Crystal record: La2Pt3Zn3 (Amm2)

This crystal was built from La2Pt3Hg3 (Amm2; itself made from Au3Cd by substitution) by replacing Hg by Zn.

The geometry is from r2SCAN (VASP, 450 eV cutoff) under symmetry constraints. Values from PBEsol (GPAW), the machine-learned potential MACE-MPA-0 and LDA (VASP) follow a separate relaxation.

Computing times, on virtual CPUs of a shared Intel Xeon server
Method | k-points | One run
r2SCAN (VASP) | 8×7×7 | not given
PBEsol (GPAW) | 8×7×7 | 22 min on 8 CPUs
LDA (VASP) | 8×7×7 | not given
MACE-MPA-0 | n/a | under 1 s on 1 CPU
One run is the wall time to compute the 8-atom cell from scratch, at fixed geometry with those k-points, plus any analysis of its bands, orbitals and charges, which differs between methods.

The density of states is a broadened average over interpolated bands, and can be 20% or more from the value at the Fermi level itself.

Property | r2SCAN | PBEsol | MACE-MPA-0 | LDA
Formation energy (eV/atom) | −0.749 | −0.644 | −0.695 | −0.659
Volume per atom (Å³) | 20.26 | 19.60 | 20.69 | 19.10
Bulk modulus (GPa) | n/a | n/a | 76 | n/a
Density of states at E_F (states/eV per atom) | 0.52 | 0.58 | n/a | 0.56

It has no band gap in r2SCAN.

At 0 K, MACE-MPA-0 finds no imaginary vibration in a supercell of 64 atoms.

Orthorhombic, Amm2 (No. 38), with a = 4.495 Å, b = 5.959 Å, c = 12.104 Å
La 2b (1/2, 0, 0.3133), 2a (0, 0, 0.7079)
Pt 4d (0, 0.240, 0.4402), 2b (1/2, 0, 0.8750)
Zn 2a (0, 0, 0.1106), 4e (1/2, 0.247, 0.0564)